Relaxed structures: Fe6C3N2

In Fe6C3N2 at 6 GPa, every C atom was replaced by B or Si. Each began in the structure of Fe6C3N2, and the atoms and the lattice relaxed at 6 GPa within its symmetry.

Fe6C3N2 (R-3m), at 6 GPa, relaxed in PBEsol (our DFT code):
{"group": "R-3m", "cell": {"a": 3.156, "c": 33.345}, "sites": [["C", "3a", 0, 0, 0], ["C", "6c", 0, 0, 0.1382], ["Fe", "6c", 0, 0, 0.0818], ["Fe", "6c", 0, 0, 0.1963], ["Fe", "6c", 0, 0, 0.3096], ["N", "6c", 0, 0, 0.2569]]}

Fe6C3N2 (R-3m), at 6 GPa, relaxed in r2SCAN (VASP):
{"group": "R-3m", "cell": {"a": 3.17, "c": 33.834}, "sites": [["C", "3a", 0, 0, 0], ["C", "6c", 0, 0, 0.1376], ["Fe", "6c", 0, 0, 0.0817], ["Fe", "6c", 0, 0, 0.1948], ["Fe", "6c", 0, 0, 0.3099], ["N", "6c", 0, 0, 0.2574]]}

Fe6B3N2 (R-3m), at 6 GPa, spin-polarized, relaxed in PBEsol (our DFT code):
{"group": "R-3m", "cell": {"a": 3.264, "c": 32.73}, "sites": [["B", "3a", 0, 0, 0], ["B", "6c", 0, 0, 0.1399], ["Fe", "6c", 0, 0, 0.0789], ["Fe", "6c", 0, 0, 0.2003], ["Fe", "6c", 0, 0, 0.3094], ["N", "6c", 0, 0, 0.2569]]}

Fe6B3N2 (R-3m), at 6 GPa, spin-polarized, relaxed in r2SCAN (VASP) (doubtful):
{"group": "R-3m", "cell": {"a": 3.379, "c": 33.635}, "sites": [["B", "3a", 0, 0, 0], ["B", "6c", 0, 0, 0.1396], ["Fe", "6c", 0, 0, 0.0802], ["Fe", "6c", 0, 0, 0.1987], ["Fe", "6c", 0, 0, 0.3118], ["N", "6c", 0, 0, 0.2551]]}

Fe6Si3N2 (R-3m), at 6 GPa, spin-polarized, relaxed in PBEsol (our DFT code):
{"group": "R-3m", "cell": {"a": 3.38, "c": 36.966}, "sites": [["Fe", "6c", 0, 0, 0.0728], ["Fe", "6c", 0, 0, 0.2133], ["Fe", "6c", 0, 0, 0.3075], ["N", "6c", 0, 0, 0.2609], ["Si", "3a", 0, 0, 0], ["Si", "6c", 0, 0, 0.1477]]}

Fe6Si3N2 (R-3m), at 6 GPa, spin-polarized, relaxed in r2SCAN (VASP) (doubtful):
{"group": "R-3m", "cell": {"a": 3.478, "c": 36.735}, "sites": [["Fe", "6c", 0, 0, 0.0739], ["Fe", "6c", 0, 0, 0.2128], ["Fe", "6c", 0, 0, 0.309], ["N", "6c", 0, 0, 0.2615], ["Si", "3a", 0, 0, 0], ["Si", "6c", 0, 0, 0.148]]}
